Relaxed structures: TiPt4Pd3Si8

One point defect at a time was put into TiPt4Pd3Si8: Si vacancy (site 2 of 8); Si vacancy (site 7 of 8); Si-on-Pt antisite (site 4 of 4). The perfect cell has 32 atoms. Its lattice was held, and the atoms relaxed.

A neutral Si vacancy (site 2 of 8) in TiPt4Pd3Si8 (Pm), 32-atom cell, relaxed in r2SCAN:
31
Lattice="-5.5789 3.5144 -0.0097 5.5789 3.5144 0.0097 -0.0203 -3.5144 -12.3194" pbc="T T T"
Si -1.842 -0.004 -11.927
Si 3.736 0.004 -11.918
Pd -0.027 -1.757 -11.121
Pd -0.052 1.757 -11.085
Ti -2.916 1.757 -10.38
Ti 2.73 1.757 -10.357
Si 0.869 0.011 -9.593
Si 0.869 3.503 -9.593
Si -0.896 -1.757 -8.686
Si -0.992 1.757 -8.726
Pd -2.767 -0.012 -8.046
Pd 2.812 0.012 -8.036
Pd 0.007 0.04 -7.279
Pd 0.007 3.474 -7.279
Si 1.827 1.757 -6.621
Si -1.887 0.004 -5.748
Si -1.887 3.51 -5.748
Pt 0.039 1.757 -4.928
Pt -0.017 5.272 -4.888
Pt -2.733 1.757 -4.337
Pt 2.801 1.757 -4.255
Si 1.041 -0.035 -3.638
Si 1.041 3.549 -3.638
Si -1.021 1.757 -2.635
Si -0.989 5.272 -2.634
Pt -2.806 3.513 -1.978
Pt 2.773 3.516 -1.968
Pt -0.006 -0.001 -1.265
Pt -0.006 3.515 -1.265
Si 1.871 1.757 -0.455
Si 1.872 5.272 -0.438

A neutral Si vacancy (site 2 of 8) in TiPt4Pd3Si8 (Pm), 32-atom cell, relaxed in PBEsol:
31
Lattice="-5.5563 3.4965 -0.0151 5.5563 3.4965 0.0151 -0.0324 -3.4965 -12.2335" pbc="T T T"
Si -1.846 -0.005 -11.818
Si 3.71 0.005 -11.803
Pd -0.062 -1.748 -11.052
Pd -0.082 1.748 -11.027
Ti -2.918 1.748 -10.286
Ti 2.688 1.748 -10.254
Si 0.861 0.006 -9.553
Si 0.861 3.49 -9.553
Si -0.978 1.748 -8.654
Si -0.932 -1.748 -8.617
Pd -2.754 0.028 -8
Pd 2.802 -0.028 -7.985
Pd 0.027 0.017 -7.227
Pd 0.027 3.48 -7.227
Si 1.814 1.748 -6.609
Si -1.874 0.008 -5.715
Si -1.874 3.488 -5.715
Pt 0.021 1.748 -4.916
Pt -0.033 5.245 -4.883
Pt -2.742 1.748 -4.304
Pt 2.77 1.748 -4.227
Si 1.028 -0.036 -3.614
Si 1.028 3.532 -3.614
Si -1.017 1.748 -2.611
Si -0.991 5.245 -2.612
Pt -2.783 3.496 -1.967
Pt 2.773 3.497 -1.952
Pt 0.006 0 -1.239
Pt 0.006 3.497 -1.239
Si 1.855 1.748 -0.439
Si 1.857 5.245 -0.422

A neutral Si vacancy (site 7 of 8) in TiPt4Pd3Si8 (Pm), 32-atom cell, relaxed in r2SCAN:
31
Lattice="-5.5789 3.5144 -0.0097 5.5789 3.5144 0.0097 -0.0203 -3.5144 -12.3194" pbc="T T T"
Si -1.868 0 -12.008
Si 3.733 0 -11.948
Pd -0.046 -1.723 -11.101
Pd -0.046 1.723 -11.101
Ti -2.889 1.745 -10.425
Ti 2.69 1.769 -10.415
Si 0.875 3.514 -9.669
Si 0.902 0 -9.609
Si -0.975 -1.742 -8.753
Si -0.975 1.742 -8.753
Pd -2.816 0 -7.974
Pd 2.783 0 -7.946
Pd -0.002 3.514 -7.355
Pd 0.003 0 -7.281
Si -3.774 1.763 -6.543
Si 1.805 1.752 -6.534
Si -1.768 0 -5.647
Si -1.782 3.514 -5.62
Pt -0.023 1.795 -4.958
Pt -0.023 5.234 -4.958
Pt -2.769 1.726 -4.296
Pt 2.81 1.789 -4.286
Si 1.018 3.514 -3.585
Si -0.932 1.723 -2.652
Si -0.932 5.306 -2.652
Pt -2.819 3.514 -1.967
Pt 2.791 3.514 -1.967
Pt 0.032 3.514 -1.263
Pt -0.022 0 -1.24
Si 1.847 1.728 -0.512
Si 1.847 5.301 -0.512

A neutral Si vacancy (site 7 of 8) in TiPt4Pd3Si8 (Pm), 32-atom cell, relaxed in PBEsol:
31
Lattice="-5.5563 3.4965 -0.0151 5.5563 3.4965 0.0151 -0.0324 -3.4965 -12.2335" pbc="T T T"
Si -1.877 0 -11.907
Si 3.703 0 -11.834
Pd -0.077 -1.708 -11.036
Pd -0.077 1.708 -11.036
Ti -2.895 1.732 -10.331
Ti 2.661 1.765 -10.316
Si 0.901 0 -9.562
Si 0.864 3.497 -9.628
Si -0.981 -1.735 -8.684
Si -0.981 1.735 -8.684
Pd -2.795 0 -7.943
Pd 2.791 0 -7.915
Pd 0.017 3.497 -7.288
Pd 0.015 0 -7.229
Si 1.793 1.739 -6.511
Si -3.763 1.757 -6.526
Si -1.777 0 -5.611
Si -1.763 3.497 -5.589
Pt -0.033 1.753 -4.924
Pt -0.033 5.24 -4.924
Pt -2.783 1.732 -4.268
Pt 2.773 1.765 -4.253
Si 1.001 3.497 -3.569
Si -0.94 1.71 -2.624
Si -0.94 5.283 -2.624
Pt -2.793 3.497 -1.973
Pt 2.785 3.497 -1.956
Pt -0.011 0 -1.205
Pt 0.04 3.497 -1.238
Si 1.834 1.716 -0.497
Si 1.834 5.277 -0.497

A neutral Si-on-Pt antisite (site 4 of 4) in TiPt4Pd3Si8 (Pm), 32-atom cell, relaxed in r2SCAN:
32
Lattice="-5.5789 3.5144 -0.0097 5.5789 3.5144 0.0097 -0.0203 -3.5144 -12.3194" pbc="T T T"
Si -1.843 -0.013 -11.919
Si 3.736 0.013 -11.91
Pd -0.04 1.757 -11.203
Pd -0.05 -1.757 -11.102
Ti -2.913 1.757 -10.425
Ti 2.691 1.757 -10.368
Si 0.877 0.008 -9.674
Si 0.877 3.507 -9.674
Si -0.946 1.757 -8.895
Si -1.005 -1.757 -8.728
Pd 2.74 -0.071 -7.961
Pd -2.839 0.071 -7.971
Pd -0.02 0.094 -7.356
Pd -0.02 3.421 -7.356
Si -3.991 1.757 -6.577
Si 1.827 1.757 -6.624
Si -1.835 0.105 -5.756
Si -1.835 3.409 -5.756
Pt 0.053 1.757 -4.946
Si 0.026 5.272 -4.699
Pt 3.077 1.757 -4.381
Pt -2.792 1.757 -4.315
Si 0.999 0.043 -3.545
Si 0.999 3.471 -3.545
Si -0.995 1.757 -2.633
Si -0.966 5.272 -2.44
Pt -2.772 3.507 -2.018
Pt 2.807 3.522 -2.009
Pt 0.02 0.071 -1.212
Pt 0.02 3.444 -1.212
Si 1.885 1.757 -0.462
Si 1.898 5.272 -0.442

A neutral Si-on-Pt antisite (site 4 of 4) in TiPt4Pd3Si8 (Pm), 32-atom cell, relaxed in PBEsol:
32
Lattice="-5.5563 3.4965 -0.0151 5.5563 3.4965 0.0151 -0.0324 -3.4965 -12.2335" pbc="T T T"
Si -1.844 -0.014 -11.812
Si 3.712 0.014 -11.797
Pd -0.071 1.748 -11.124
Pd -0.073 -1.748 -11.037
Ti -2.912 1.748 -10.332
Ti 2.663 1.748 -10.27
Si 0.878 0.008 -9.624
Si 0.878 3.489 -9.624
Si -0.951 1.748 -8.805
Si -1.001 -1.748 -8.674
Pd 2.754 -0.066 -7.925
Pd -2.802 0.066 -7.94
Pd 0.002 0.066 -7.283
Pd 0.002 3.431 -7.283
Si -3.927 1.748 -6.559
Si 1.812 1.748 -6.603
Si -1.831 0.099 -5.712
Si -1.831 3.397 -5.712
Pt 0.028 1.748 -4.927
Si -0.041 5.245 -4.731
Pt -2.811 1.748 -4.279
Pt 2.982 1.748 -4.33
Si 0.984 0.028 -3.532
Si 0.984 3.469 -3.532
Si -0.998 1.748 -2.605
Si -0.971 5.245 -2.432
Pt -2.757 3.489 -2.008
Pt 2.799 3.504 -1.993
Pt 0.031 0.064 -1.19
Pt 0.031 3.433 -1.19
Si 1.882 1.748 -0.444
Si 1.882 5.245 -0.425
